Relaxed structures from a DFT study of interstitial As in SiO2 (P3221)

They can include metastable forms and reference structures, such as a clean host or a free molecule. Learned potentials proposed many of the starting structures, and made any amorphous part.

A periodic cell (AsO108Si54, charge +3), relaxed in r2SCAN:
163
Lattice="7.3794 -4.2605 -10.8317 0 8.521 -10.8317 7.3794 4.2605 10.8317" pbc="T T T"
O 5.698 5.207 -18.927
O 8.688 5.49 -17.412
O 5.66 3.636 -16.852
Si 6.187 2.256 -16.188
Si 8.583 6.345 -16.072
O 7.64 2.541 -15.553
O 5.238 6.461 -15.585
O 7.65 5.641 -14.945
Si 8.664 1.993 -14.43
Si 11.116 6.256 -14.442
Si 6.25 5.993 -14.248
O 10.599 4.844 -13.863
O 8.097 0.613 -13.81
O 5.581 4.727 -13.589
O 6.299 7.321 -13.354
O 8.772 3.062 -13.221
O 11.224 7.324 -13.243
Si 9.717 4.24 -12.651
Si 7.213 -0.017 -12.625
Si 4.511 4.172 -12.495
O 8.753 5.372 -12.019
O 6.29 1.137 -11.906
O 3.647 5.384 -11.917
O 8.233 7.894 -11.596
O 8.174 -0.573 -11.455
O 10.719 3.686 -11.509
O 3.23 7.927 -11.472
O 13.124 7.883 -11.472
O 5.377 3.548 -11.26
Si 6.309 2.334 -10.864
Si 8.741 6.531 -10.889
Si 8.703 -1.932 -10.768
Si 3.731 6.56 -10.792
O 7.747 2.8 -10.342
O 10.215 6.74 -10.28
O 5.255 6.753 -10.293
O 10.211 1.825 -9.759
O 12.685 6.007 -9.656
O 7.726 6.107 -9.705
O 7.689 -2.296 -9.53
O 2.816 6.109 -9.542
O 5.48 1.678 -9.383
Si 8.778 2.223 -9.204
Si 6.259 6.35 -9.089
Si 11.206 6.274 -9.093
Si 6.187 -2.114 -9.017
Si 1.317 6.315 -8.97
Si 3.775 2.046 -8.915
O 7.965 0.874 -8.731
O 10.677 4.932 -8.384
O 5.741 4.968 -8.414
O 8.215 9.159 -8.38
O 3.23 9.197 -8.348
O 3.426 0.672 -8.168
Si 6.464 0.845 -8.239
O 6.055 -0.722 -8.002
O 11.288 7.467 -8.009
O 3.894 3.249 -7.884
O 8.792 3.206 -7.941
O 6.271 7.472 -7.931
O 1.328 7.456 -7.824
Si 4.743 4.489 -7.252
Si 9.719 4.34 -7.235
Si 12.121 8.528 -7.176
Si 2.279 8.592 -7.197
Si 7.22 8.583 -7.245
O 6.228 1.536 -6.796
O 3.778 5.615 -6.662
O 11.237 1.21 -6.613
O 8.748 5.472 -6.634
O 6.304 9.761 -6.636
O 13.639 5.395 -6.511
O 11.023 9.492 -6.465
O 0.77 3.62 -6.074
O 8.115 7.956 -6.055
O 3.335 -0.745 -6.002
O 10.595 3.691 -6.049
O 5.626 3.936 -5.997
O 3.168 8.033 -5.962
O 7.654 -0.831 -5.663
As 5.992 -0.47 -5.703
Si 1.279 2.276 -5.37
Si 11.129 2.301 -5.427
Si 6.178 2.56 -5.441
Si 3.722 6.628 -5.387
Si 8.659 6.569 -5.447
Si 10.99 10.587 -5.323
O 7.642 2.585 -4.829
O 10.126 6.798 -4.803
O 9.992 -1.712 -4.666
O 12.561 2.535 -4.727
O 2.74 2.558 -4.744
O 5.18 6.808 -4.727
O 5.177 1.774 -4.414
O 10.075 1.763 -4.315
O 2.724 6.011 -4.275
O 7.666 6.032 -4.296
O 5.153 10.313 -4.334
O 12.563 6.065 -4.168
O 10.113 10.282 -4.055
Si 8.635 2.018 -3.658
Si 3.737 2.01 -3.611
Si 13.565 2.001 -3.581
Si 11.06 6.235 -3.613
Si 6.224 6.253 -3.617
Si 8.592 10.532 -3.506
O 8.021 0.627 -3.106
O 3.203 0.625 -2.974
O 13.065 0.595 -2.977
O 5.747 4.817 -3.042
O 10.529 4.828 -3.038
O 8.134 9.113 -2.928
O 3.907 3.082 -2.437
O 8.693 3.067 -2.438
O 13.632 3.099 -2.383
O 6.33 7.292 -2.378
O 11.022 7.297 -2.375
O 8.668 11.686 -2.386
Si 7.222 -0.013 -1.851
Si 2.262 0.038 -1.767
Si 12.166 -0.044 -1.798
Si 4.842 4.25 -1.825
Si 9.646 4.219 -1.83
Si 7.253 8.452 -1.747
O 6.285 1.095 -1.159
O 11.218 1.097 -1.165
O 3.922 5.427 -1.224
O 1.351 1.176 -1.07
O 8.743 5.357 -1.133
O 6.331 9.612 -1.123
O 5.766 3.631 -0.659
O 10.627 3.619 -0.691
O 8.256 7.872 -0.607
Si 3.893 6.558 -0.074
Si 6.253 2.241 -0.002
Si 11.146 2.241 -0.047
Si 8.748 6.476 0.021
Si 6.292 10.766 0.001
O 7.726 2.479 0.621
O 12.619 2.526 0.583
O 10.285 6.61 0.623
O 5.346 6.749 0.583
O 7.751 11.041 0.635
O 2.79 2.554 0.674
O 5.245 1.767 1.168
O 10.204 1.773 1.175
O 7.805 6.051 1.26
Si 3.8 2.04 1.833
Si 8.731 2.003 1.789
Si 6.293 6.28 1.809
O 5.758 4.901 2.439
O 8.164 9.198 2.501
O 8.85 3.144 2.944
O 3.88 3.159 2.992
O 6.282 7.418 2.951
Si 4.811 4.318 3.613
Si 7.206 8.548 3.628
Si 9.741 4.231 3.697
O 8.819 5.348 4.364
O 5.74 3.732 4.802
Si 6.216 2.313 5.399
O 7.672 2.488 6.091
O 7.657 6.049 6.622

A periodic cell (AsO108Si54, charge -2, atomic moments summing to 0.5 μB), relaxed in r2SCAN:
163
Lattice="7.3794 -4.2605 -10.8317 0 8.521 -10.8317 7.3794 4.2605 10.8317" pbc="T T T"
O 8.551 5.186 -17.515
O 5.676 3.696 -16.843
Si 6.217 2.316 -16.232
O 10.136 6.46 -15.933
O 7.663 2.621 -15.592
O 7.697 5.975 -15.11
Si 11.049 6.303 -14.612
Si 8.678 2.102 -14.452
Si 6.242 6.221 -14.45
O 8.14 0.709 -13.863
O 5.711 4.834 -13.815
O 10.617 4.983 -13.785
O 8.756 3.192 -13.267
O 6.321 7.304 -13.253
Si 7.293 0.105 -12.631
Si 4.754 4.276 -12.632
Si 9.73 4.308 -12.621
O 3.844 5.467 -12.051
O 6.284 1.223 -12.037
O 8.791 5.404 -11.914
O 12.301 7.211 -11.759
O 10.682 3.616 -11.518
O 8.331 -0.247 -11.447
O 5.657 3.681 -11.425
O 8.129 7.873 -11.395
O 3.108 7.886 -11.291
Si 6.223 2.294 -10.824
Si 3.726 6.495 -10.799
Si 8.668 6.503 -10.739
O 7.673 2.568 -10.17
O 5.203 6.749 -10.173
O 10.07 6.766 -10.031
O 5.254 1.728 -9.656
O 10.129 1.792 -9.669
O 7.99 -1.991 -9.556
O 2.87 5.778 -9.628
O 7.632 5.969 -9.623
O 12.604 5.992 -9.625
Si 6.411 -2.409 -9.249
Si 3.777 1.95 -9.047
Si 8.672 2.028 -9.012
Si 1.389 5.933 -8.972
Si 6.182 6.254 -8.991
Si 11.188 6.26 -8.979
O 8.108 0.673 -8.372
O 13.179 9.131 -8.361
O 3.177 9.309 -8.432
O 5.682 4.885 -8.304
O 10.7 4.85 -8.333
O 8.183 9.145 -8.338
O 1.41 7.342 -8.147
O 6.228 -1.214 -8.049
O 3.814 3.08 -7.9
O 1.205 4.757 -7.862
O 6.266 7.409 -7.857
O 8.787 3.127 -7.829
O 11.245 7.389 -7.814
Si 2.253 8.476 -7.394
Si 7.138 -0.116 -7.334
Si 4.741 4.186 -7.192
Si 9.73 4.27 -7.195
Si 7.205 8.546 -7.197
Si 12.189 8.565 -7.239
O 6.199 0.975 -6.579
O 11.347 1.258 -6.558
O 8.8 5.46 -6.635
O 6.271 9.705 -6.573
O 11.232 9.711 -6.618
O 3.806 5.291 -6.5
O 13.737 5.446 -6.543
O 3.24 7.834 -6.267
O 8.103 -0.774 -6.198
O 5.649 3.486 -6.059
O 3.25 -0.595 -6.033
O 10.609 3.684 -5.962
O 8.108 7.909 -6.015
Si 8.601 -2.166 -5.57
Si 3.754 6.529 -5.475
Si 3.791 -1.988 -5.423
Si 6.115 2.082 -5.408
Si 8.671 6.52 -5.426
Si 11.152 2.296 -5.336
Si 1.203 2.12 -5.235
O 5.255 -1.767 -4.78
O 7.569 2.344 -4.754
O 5.215 6.777 -4.828
O 10.099 6.763 -4.72
O 2.635 2.386 -4.561
O 12.539 2.525 -4.548
O 5.098 1.588 -4.257
O 10.068 1.694 -4.311
O 7.645 5.902 -4.343
O 12.583 6.036 -4.257
O 2.754 6.157 -4.265
O 10.183 10.263 -4.267
O 5.208 10.367 -4.247
Si 6.209 6.213 -3.673
Si 8.632 1.916 -3.623
Si 11.132 6.255 -3.587
Si 8.729 10.528 -3.609
Si 3.698 1.828 -3.458
Si 13.566 1.931 -3.432
O 5.662 4.848 -3.021
O 10.631 4.857 -2.952
O 8.206 9.112 -3.041
O 10.82 -0.86 -2.948
O 8.152 0.555 -2.917
O 3.207 0.477 -2.769
O 12.958 0.619 -2.748
O 8.748 3.072 -2.504
O 6.364 7.311 -2.521
O 8.748 11.646 -2.476
O 3.927 3.03 -2.39
O 11.211 7.364 -2.416
O 13.838 3.099 -2.341
Si 11.816 -0.15 -1.87
Si 7.287 8.473 -1.871
Si 7.217 -0.057 -1.756
Si 4.819 4.209 -1.789
Si 9.699 4.174 -1.817
Si 2.066 0.047 -1.552
O 1.739 1.661 -1.242
O 6.303 9.516 -1.212
O 10.988 1.008 -1.092
O 6.285 1.097 -1.119
O 8.74 5.264 -1.133
O 3.898 5.354 -1.117
O 8.31 7.8 -0.82
O 10.646 3.547 -0.673
O 5.823 3.635 -0.653
Si 8.737 6.469 -0.06
As 7.315 12.697 -0.074
Si 6.292 2.246 0.021
Si 11.166 2.173 0.01
Si 1.554 2.65 0.017
Si 3.792 6.51 0.012
Si 6.229 10.692 -0.042
O 12.677 2.395 0.496
O 7.778 2.447 0.623
O 10.206 6.676 0.568
O 3.023 2.857 0.664
O 5.233 6.768 0.683
O 7.62 10.02 0.803
O 7.731 6.092 1.143
O 5.325 1.803 1.242
O 10.229 1.801 1.284
Si 8.736 1.996 1.849
Si 3.857 2.136 1.842
Si 6.293 6.339 1.819
O 5.828 4.946 2.5
O 10.589 4.86 2.45
O 8.723 3.129 3.007
O 6.393 7.474 2.955
O 3.961 3.187 3.06
Si 9.675 4.267 3.645
Si 4.888 4.348 3.664
Si 7.314 8.495 3.802
O 8.748 5.41 4.307
O 5.802 3.727 4.838
O 7.923 7.763 5.104
Si 6.254 2.299 5.44
O 7.732 2.476 6.031
O 7.565 5.747 6.681

A periodic cell (AsO108Si54, atomic moments summing to 0.5 μB), relaxed in r2SCAN:
163
Lattice="7.3794 -4.2605 -10.8317 0 8.521 -10.8317 7.3794 4.2605 10.8317" pbc="T T T"
O 8.842 5.424 -17.402
Si 6.181 2.392 -16.299
O 7.657 2.883 -15.808
O 7.699 6.008 -15.075
Si 8.503 2.162 -14.63
Si 6.224 6.249 -14.469
Si 11.148 6.277 -14.425
O 7.559 0.9 -14.3
O 5.729 4.892 -13.752
O 10.594 4.896 -13.801
O 6.246 7.437 -13.368
O 8.698 3.128 -13.348
O 11.226 7.373 -13.242
Si 6.949 0.237 -12.951
Si 9.624 4.271 -12.671
Si 4.749 4.31 -12.605
O 6.014 1.229 -12.076
O 8.656 5.396 -12.039
O 3.819 5.473 -11.998
As 8.925 -0.105 -11.888
O 10.539 3.67 -11.483
O 8.052 7.874 -11.461
O 13.102 7.95 -11.464
O 5.637 3.699 -11.395
O 3.204 7.927 -11.394
Si 8.615 6.495 -10.853
Si 6.13 2.265 -10.834
Si 11.164 2.341 -10.824
Si 3.748 6.537 -10.789
Si 13.595 6.581 -10.772
O 7.968 -0.899 -10.573
Si 8.57 -2.383 -10.39
O 7.636 2.387 -10.264
O 10.099 6.726 -10.265
O 5.206 6.76 -10.14
O 10.125 1.774 -9.711
O 7.66 5.984 -9.653
O 5.194 1.765 -9.618
O 2.751 5.987 -9.646
O 12.568 6.156 -9.596
O 7.524 -3.034 -9.354
Si 8.655 2.002 -9.062
Si 6.108 -2.334 -8.968
Si 3.734 2.005 -8.982
Si 1.311 6.264 -8.979
Si 6.216 6.256 -8.983
Si 11.059 6.276 -9.045
O 10.606 4.855 -8.437
O 8.188 9.156 -8.398
O 12.621 9.246 -8.37
O 8.203 0.667 -8.297
O 5.696 4.887 -8.308
O 3.549 8.928 -8.055
O 8.674 3.191 -7.966
O 6.318 -1.156 -7.886
O 3.799 3.128 -7.825
O 1.449 7.358 -7.799
O 6.32 7.394 -7.841
O 10.934 7.355 -7.844
Si 9.646 4.272 -7.274
Si 7.222 -0.005 -7.215
Si 4.744 4.253 -7.168
Si 11.823 8.527 -7.192
Si 7.248 8.561 -7.227
Si 2.375 8.446 -7.055
O 6.252 1.119 -6.579
O 11.136 1.079 -6.609
O 8.757 5.437 -6.599
O 6.324 9.717 -6.579
O 3.809 5.403 -6.532
O 13.684 5.441 -6.527
O 10.889 9.593 -6.431
O 12.896 7.938 -6.151
O 10.559 3.597 -6.125
O 8.175 7.954 -6.057
O 3.233 -0.618 -6.025
O 8.131 -0.625 -6.031
O 5.641 3.607 -5.988
O 0.814 3.672 -6.037
O 3.147 7.836 -5.779
Si 11.096 2.226 -5.472
Si 8.702 -1.99 -5.401
Si 6.182 2.207 -5.389
Si 1.298 2.296 -5.358
Si 8.698 6.564 -5.441
Si 3.696 -2.005 -5.346
Si 3.691 6.408 -5.278
O 12.58 2.45 -4.881
O 5.223 -1.872 -4.847
O 7.64 2.463 -4.75
O 10.15 6.812 -4.794
O 10.148 -1.709 -4.745
O 2.754 2.534 -4.71
O 5.119 6.574 -4.569
O 10.126 1.765 -4.267
O 7.698 6.083 -4.275
O 5.181 1.652 -4.243
O 2.573 5.863 -4.241
O 12.607 6.176 -4.248
O 5.226 10.299 -4.248
O 10.163 10.422 -4.069
Si 3.77 2.034 -3.557
Si 8.68 2.012 -3.6
Si 13.528 2.03 -3.642
Si 11.141 6.345 -3.608
Si 6.291 6.237 -3.516
Si 8.659 10.589 -3.521
O 13.044 0.649 -2.971
O 10.632 4.95 -2.976
O 8.189 0.638 -2.918
O 8.145 9.199 -2.9
O 3.146 0.754 -2.805
O 6.016 4.828 -2.784
O 3.994 3.233 -2.506
O 8.776 3.165 -2.473
O 13.45 3.203 -2.524
O 6.315 7.415 -2.412
O 11.17 7.454 -2.433
O 8.666 11.708 -2.362
Si 7.186 0.014 -1.821
Si 12.139 0.024 -1.786
Si 9.705 4.306 -1.814
Si 2.228 0.043 -1.684
Si 4.918 4.297 -1.733
Si 7.218 8.565 -1.741
O 6.263 1.176 -1.182
O 8.758 5.434 -1.15
O 4.069 5.561 -1.199
O 11.181 1.153 -1.147
O 6.268 9.683 -1.072
O 1.223 1.075 -0.962
O 10.646 3.679 -0.659
O 8.166 7.938 -0.595
O 5.616 3.609 -0.458
Si 11.168 2.3 -0.005
Si 8.669 6.54 0.026
Si 6.227 2.212 0.058
O 7.703 2.495 0.634
O 12.651 2.501 0.599
O 10.122 6.768 0.68
O 5.188 6.903 0.74
O 7.676 11.057 0.71
O 2.711 2.001 0.94
O 5.308 1.608 1.24
O 10.173 1.848 1.19
O 7.64 6.045 1.172
Si 8.704 2.033 1.818
Si 6.2 6.307 1.851
Si 3.894 1.768 1.996
O 5.668 4.908 2.451
O 10.579 4.89 2.493
O 8.135 9.147 2.473
O 3.928 3.019 3.012
O 8.713 3.138 3.001
O 6.294 7.382 3.051
Si 4.775 4.243 3.621
Si 9.656 4.269 3.663
Si 7.225 8.546 3.662
O 8.733 5.405 4.339
O 5.734 3.694 4.806
Si 6.243 2.298 5.436
O 7.698 2.529 6.095
O 7.658 6.113 6.648

A periodic cell (AsO108Si54, charge +2, atomic moments summing to 0.6 μB), relaxed in r2SCAN:
163
Lattice="7.3794 -4.2605 -10.8317 0 8.521 -10.8317 7.3794 4.2605 10.8317" pbc="T T T"
As 7.744 4.117 -20.642
O 8.743 5.393 -17.437
O 5.749 3.675 -16.959
Si 6.234 2.3 -16.263
O 7.697 2.56 -15.633
O 7.691 6.009 -15.097
Si 8.663 2.013 -14.453
Si 6.236 6.24 -14.435
Si 11.171 6.203 -14.407
O 8.078 0.627 -13.876
O 5.738 4.838 -13.81
O 10.619 4.816 -13.791
O 6.295 7.353 -13.265
O 8.742 3.082 -13.249
O 11.284 7.285 -13.193
Si 7.17 0.054 -12.679
Si 4.776 4.25 -12.654
Si 9.676 4.233 -12.612
O 3.852 5.442 -12.06
O 6.24 1.188 -12.031
O 8.741 5.391 -11.995
O 8.169 -0.482 -11.503
O 13.27 7.714 -11.459
O 8.162 7.894 -11.458
O 10.615 3.643 -11.436
O 5.66 3.658 -11.435
O 3.159 7.885 -11.379
Si 8.733 -1.813 -10.863
Si 3.816 6.502 -10.855
Si 6.205 2.268 -10.823
Si 8.677 6.505 -10.826
O 7.672 2.493 -10.192
O 10.146 6.726 -10.188
O 5.25 6.765 -10.197
O 7.624 -2.324 -9.666
O 5.218 1.717 -9.664
O 10.133 1.728 -9.672
O 2.858 5.885 -9.671
O 12.562 5.905 -9.631
O 7.694 6.008 -9.644
Si 3.769 1.952 -9.003
Si 8.679 1.992 -9.031
Si 1.436 5.968 -8.993
Si 11.1 6.223 -8.994
Si 6.235 6.252 -9.011
Si 6.109 -2.049 -8.947
O 8.152 0.605 -8.385
O 5.682 4.874 -8.382
O 8.156 9.123 -8.373
O 3.205 9.172 -8.445
O 13.02 9.295 -8.373
O 10.619 4.849 -8.333
O 1.318 7.457 -8.156
O 0.981 4.738 -8.14
O 6.262 7.382 -7.856
O 11.245 7.399 -7.9
O 3.865 3.055 -7.827
O 8.758 3.078 -7.839
O 6.264 -1.051 -7.736
Si 2.321 8.548 -7.261
Si 4.775 4.228 -7.213
Si 9.678 4.221 -7.178
Si 7.209 8.519 -7.209
Si 12.111 8.562 -7.21
Si 7.267 0.074 -7.146
O 11.207 1.152 -6.55
O 3.77 5.336 -6.598
O 8.744 5.395 -6.602
O 13.718 5.437 -6.599
O 6.289 9.685 -6.575
O 6.314 1.194 -6.519
O 11.158 9.651 -6.521
O 3.163 7.782 -6.161
O 3.228 -0.618 -6.022
O 8.227 -0.605 -6.041
O 10.614 3.633 -5.995
O 5.71 3.682 -6.015
O 8.12 7.887 -6.035
O 0.678 3.582 -5.86
Si 3.747 -1.992 -5.363
Si 8.709 -2.004 -5.401
Si 11.155 2.248 -5.363
Si 6.242 2.311 -5.357
Si 3.741 6.448 -5.433
Si 8.668 6.499 -5.429
Si 1.301 2.195 -5.319
O 5.227 -1.779 -4.763
O 10.172 -1.816 -4.75
O 7.726 2.511 -4.774
O 5.205 6.72 -4.825
O 10.121 6.767 -4.783
O 12.632 2.437 -4.729
O 2.773 2.46 -4.721
O 7.671 5.924 -4.295
O 2.744 6.008 -4.25
O 12.593 6.058 -4.29
O 10.173 1.737 -4.185
O 5.253 1.806 -4.179
O 5.248 10.227 -4.217
O 10.145 10.321 -4.165
Si 6.207 6.154 -3.679
Si 13.623 1.946 -3.551
Si 3.782 1.992 -3.553
Si 8.69 1.98 -3.595
Si 11.132 6.264 -3.628
Si 8.67 10.536 -3.557
O 5.633 4.786 -3.052
O 8.162 0.594 -2.966
O 10.617 4.872 -2.998
O 3.268 0.597 -2.907
O 13.125 0.568 -2.873
O 8.139 9.147 -2.93
O 6.331 7.233 -2.487
O 11.206 7.374 -2.453
O 3.782 3.082 -2.356
O 8.711 3.113 -2.449
O 13.673 3.08 -2.393
O 8.707 11.664 -2.375
Si 2.305 0.014 -1.766
Si 7.228 -0.016 -1.795
Si 4.759 4.248 -1.804
Si 9.679 4.242 -1.841
Si 7.23 8.385 -1.845
Si 12.226 -0.099 -1.726
O 6.293 1.135 -1.157
O 3.858 5.422 -1.168
O 8.769 5.378 -1.151
O 6.161 9.423 -1.196
O 1.384 1.21 -1.093
O 11.361 1.001 -0.949
O 10.622 3.562 -0.723
O 5.735 3.66 -0.658
O 8.164 7.862 -0.633
Si 6.246 2.273 -0.013
Si 11.136 2.258 0.04
Si 3.772 6.515 0.019
Si 8.698 6.479 0.021
Si 6.132 10.476 -0.025
O 7.693 2.498 0.654
O 2.752 2.62 0.703
O 12.564 2.69 0.686
O 5.225 6.748 0.681
O 10.147 6.746 0.674
O 7.673 10.583 0.667
O 5.213 1.791 1.141
O 10.151 1.791 1.223
O 7.69 5.999 1.188
Si 8.671 1.998 1.84
Si 3.792 2.058 1.819
Si 6.233 6.236 1.834
O 10.596 4.832 2.456
O 5.721 4.863 2.502
O 3.852 3.103 3.035
O 8.714 3.103 3.019
O 6.316 7.379 2.983
Si 9.664 4.248 3.643
Si 4.779 4.267 3.672
Si 7.227 8.45 3.747
O 8.743 5.409 4.287
O 5.684 3.649 4.857
Si 6.232 2.254 5.45
O 7.688 2.506 6.095
O 7.718 5.915 6.694

A periodic cell (AsO48Si24, charge -3), relaxed in r2SCAN:
73
Lattice="-4.9196 -8.521 0 -9.8392 0 0 0 0 -10.8317" pbc="T T T"
Si -13.501 -6.348 -10.807
O -4.64 -1.791 -10.315
O -12.008 -6.076 -10.241
O -6.987 -6.124 -10.246
O -9.519 -1.682 -10.166
O -9.514 -6.692 -9.703
O -2.157 -2.397 -9.716
O -4.563 -6.905 -9.564
O -7.056 -2.306 -9.502
Si -10.986 -6.478 -9.065
Si -3.65 -2.216 -9.123
Si -6.039 -6.549 -9.029
Si -8.544 -2.12 -8.95
O -4.14 -3.603 -8.482
O -6.695 -7.864 -8.386
O -11.483 -7.821 -8.337
O -9.093 -3.49 -8.304
O -10.954 -5.266 -8.005
O -6.036 -5.348 -7.96
O -3.64 -1.087 -7.957
O -8.535 -0.984 -7.825
Si -5.07 -4.227 -7.309
Si -7.644 -8.481 -7.244
Si -12.483 -8.377 -7.161
Si -10.074 -4.178 -7.217
O -6.017 -3.079 -6.69
O -8.599 -7.371 -6.574
O -13.473 -7.268 -6.61
O -11.063 -3.093 -6.558
O -4.112 -4.858 -6.223
O -1.713 -0.57 -6.168
O -9.154 -4.862 -6.092
O -6.592 -0.599 -6.099
Si -6.053 -1.99 -5.477
Si -8.659 -6.239 -5.39
Si -1.237 -1.914 -5.421
Si -3.599 -6.134 -5.31
O -11.795 -6.383 -5.138
O -9.556 -1.766 -4.894
O -4.581 -1.837 -4.859
O -7.161 -5.988 -4.849
O -4.798 -6.944 -4.465
O -7.155 -2.519 -4.418
O -9.591 -6.649 -4.175
O -2.173 -2.183 -4.197
Si -6.154 -6.554 -3.7
Si -8.571 -2.267 -3.719
Si -11.147 -6.341 -3.57
Si -3.724 -2.46 -3.527
As -3.225 -4.782 -3.27
O -6.717 -7.94 -3.092
O -11.613 -7.823 -2.974
O -9.081 -3.636 -3.023
O -5.119 -2.963 -2.699
O -8.526 -1.144 -2.562
O -6.158 -5.513 -2.461
O -3.532 -1.232 -2.389
O -10.515 -5.672 -2.142
Si -7.555 -0.052 -1.865
Si -2.631 -0.047 -1.872
Si -5.157 -4.352 -1.817
Si -9.83 -4.3 -1.743
O -13.427 -7.529 -1.075
O -8.435 -7.416 -1.146
O -10.795 -3.164 -1.097
O -6.632 -0.839 -0.801
O -6.252 -3.569 -0.738
O -1.58 -0.603 -0.747
O -8.82 -4.767 -0.557
O -4.328 -4.997 -0.481
Si -8.458 -6.253 -0.036
Si -6.141 -2.166 -0.012
Si -10.942 -1.962 -0.038

A periodic cell (AsO108Si54, charge -3), relaxed in r2SCAN:
163
Lattice="7.3794 -4.2605 -10.8317 0 8.521 -10.8317 7.3794 4.2605 10.8317" pbc="T T T"
O 8.764 5.421 -17.507
O 5.602 3.629 -16.928
Si 6.179 2.271 -16.274
O 7.609 2.538 -15.62
O 7.637 5.946 -15.226
Si 8.63 1.945 -14.486
Si 6.232 6.202 -14.522
Si 11.112 6.054 -14.358
O 8.008 0.556 -13.896
O 5.692 4.846 -13.827
O 9.706 5.585 -13.489
O 6.284 7.364 -13.401
O 8.632 2.98 -13.252
O 11.283 7.322 -13.26
Si 7.164 -0.019 -12.662
Si 4.783 4.228 -12.643
Si 9.588 4.195 -12.635
O 6.24 1.103 -11.968
O 3.858 5.378 -11.995
O 8.408 4.938 -11.608
O 8.142 7.665 -11.557
O 8.143 -0.627 -11.524
O 5.691 3.594 -11.468
O 3.267 7.878 -11.505
O 13.174 7.873 -11.506
O 10.439 3.63 -11.295
Si 6.262 2.237 -10.815
Si 11.105 2.279 -10.79
Si 8.595 6.295 -10.802
Si 3.793 6.505 -10.839
O 10.112 6.6 -10.285
O 7.74 2.403 -10.208
O 5.253 6.747 -10.213
O 7.698 -2.476 -9.681
O 2.795 6.028 -9.666
O 12.606 6.015 -9.688
O 5.314 1.765 -9.589
O 10.211 1.713 -9.543
O 7.696 6.162 -9.45
Si 11.118 6.221 -9.094
Si 6.247 -2.252 -9.015
Si 3.846 2.006 -8.97
Si 8.721 1.98 -8.997
Si 1.323 6.252 -9.046
Si 6.185 6.332 -8.946
O 3.195 9.167 -8.509
O 13.083 9.143 -8.4
O 8.12 9.203 -8.364
O 8.181 0.612 -8.334
O 10.632 4.888 -8.327
O 5.659 4.959 -8.3
O 11.162 7.412 -7.989
O 8.727 3.137 -7.864
O 1.307 7.421 -7.944
O 6.151 7.534 -7.871
O 6.33 -1.161 -7.83
O 3.841 3.141 -7.846
Si 2.312 8.519 -7.307
Si 12.091 8.518 -7.286
Si 7.264 -0.019 -7.166
Si 9.653 4.28 -7.197
Si 7.161 8.589 -7.201
Si 4.69 4.345 -7.14
O 11.149 9.667 -6.651
O 11.246 1.153 -6.612
O 3.653 5.403 -6.582
O 13.649 5.417 -6.614
O 6.3 1.104 -6.528
O 8.713 5.395 -6.529
O 6.271 9.748 -6.538
O 3.281 7.847 -6.26
O 0.748 3.646 -6.064
O 5.661 3.608 -6.062
O 10.597 3.632 -6.05
O 8.131 7.915 -6.103
O 3.188 -0.642 -6.033
O 8.22 -0.628 -6.025
Si 8.761 -2.051 -5.436
Si 3.733 -2.037 -5.442
Si 1.303 2.285 -5.419
Si 6.211 2.267 -5.402
Si 11.145 2.251 -5.431
Si 8.588 6.541 -5.379
Si 3.774 6.583 -5.316
O 5.405 6.304 -5.159
O 10.229 -1.869 -4.846
O 5.203 -1.821 -4.84
O 2.768 2.494 -4.79
O 7.677 2.483 -4.757
O 12.604 2.502 -4.788
O 10.094 6.784 -4.794
O 2.593 5.789 -4.413
O 10.144 1.753 -4.265
O 12.546 6.005 -4.298
O 5.221 1.762 -4.222
O 7.63 6.135 -4.186
O 10.157 10.234 -4.245
O 5.275 10.667 -4.214
Si 3.757 2.021 -3.603
Si 8.69 1.981 -3.603
Si 13.593 1.993 -3.613
Si 11.095 6.262 -3.646
Si 6.063 6.445 -3.591
Si 8.68 10.515 -3.64
As 4.173 8.003 -3.325
O 3.235 0.624 -2.979
O 13.118 0.602 -2.993
O 10.6 4.867 -3.001
O 5.59 4.967 -2.976
O 8.139 9.147 -3.001
O 8.205 0.593 -2.95
O 11.206 7.358 -2.459
O 8.763 11.632 -2.467
O 3.791 3.123 -2.431
O 8.756 3.104 -2.438
O 13.592 3.078 -2.414
O 6.729 7.069 -2.137
Si 7.265 -0.109 -1.836
Si 12.196 -0.069 -1.838
Si 2.317 -0.014 -1.816
Si 4.739 4.297 -1.817
Si 9.696 4.256 -1.808
Si 7.374 8.455 -1.743
O 1.39 1.126 -1.152
O 11.299 1.104 -1.152
O 6.35 1.037 -1.148
O 8.832 5.417 -1.12
O 6.367 9.561 -1.121
O 3.785 5.341 -1.043
O 5.73 3.587 -0.738
O 10.653 3.605 -0.677
O 8.462 8.056 -0.584
Si 6.246 2.228 -0.063
Si 11.177 2.231 -0.017
Si 1.315 2.28 -0.023
Si 8.788 6.584 -0.004
Si 6.252 10.732 -0.028
O 7.698 2.499 0.592
O 2.773 2.57 0.6
O 5.218 6.837 0.602
O 7.713 10.983 0.606
O 12.607 2.527 0.675
O 10.25 6.7 0.659
O 10.144 1.743 1.136
O 5.228 1.764 1.105
O 7.713 6.14 1.125
Si 6.232 6.326 1.736
Si 3.776 2.027 1.754
Si 8.684 2.014 1.777
O 5.701 4.926 2.327
O 8.171 9.138 2.439
O 10.704 4.882 2.512
O 3.895 3.131 2.929
O 8.766 3.178 2.895
O 6.279 7.4 2.947
Si 4.825 4.303 3.537
Si 9.692 4.278 3.614
Si 7.221 8.537 3.594
O 8.752 5.424 4.245
O 5.872 3.769 4.632
Si 6.249 2.4 5.421
O 7.775 2.55 5.981
O 7.69 6.059 6.592
